Crystal record: CrVO3 (R-3)

This crystal was built from CrFeO3 (R-3; itself made from Fe2O3 by substitution) by replacing Fe by V.

We optimised the atoms and lattice with plane-wave PBE in VASP, keeping the symmetry. For comparison we relaxed it with the machine-learned potential MACE-MPA-0.

Computing times, on virtual CPUs of a shared server
Method | k-points | One run
PBE (VASP) | 8×8×8 | 2.9 min on 6 CPUs
MACE-MPA-0 | n/a | under 1 s on 1 CPU
One run is the wall time to compute the 10-atom cell from scratch, at fixed geometry with those k-points, plus any analysis of its bands, orbitals and charges, which differs between methods.

The density of states is a broadened average over interpolated bands, and can be 20% or more from the value at the Fermi level itself. PBE often misses the gap of magnetic compounds like this one. Bulk CrVO3 was computed with one antiparallel order, which can lower its symmetry. At its relaxed geometry under PBE, the parallel order ends about 50 meV per magnetic atom higher, and no other order was tried.

The crystal is trigonal (R-3). Its primitive cell in fractional coordinates:
a, b, c = 5.419, 5.419, 5.419 Å; α, β, γ = 54.91°, 54.91°, 54.91°
O 0.7535 0.0615 0.4385
O 0.4385 0.7535 0.0615
O 0.9385 0.5615 0.2465
O 0.5615 0.2465 0.9385
O 0.2465 0.9385 0.5615
O 0.0615 0.4385 0.7535
Cr 0.8441 0.8441 0.8441
Cr 0.1559 0.1559 0.1559
V 0.653 0.653 0.653
V 0.347 0.347 0.347

Property | PBE | MACE-MPA-0
Formation energy (eV/atom) | −2.110 | n/a
Spin moment per atom (μB) | 0.20 | n/a
Volume per atom (Å³) | 9.92 | 10.47
Bulk modulus (GPa) | n/a | 212
Density of states at E_F (states/eV per atom) | 0.53 | n/a

It has no band gap in PBE, and the states at the Fermi level are mainly V d.

At 0 K, MACE-MPA-0 finds no imaginary vibration in a supercell of 80 atoms.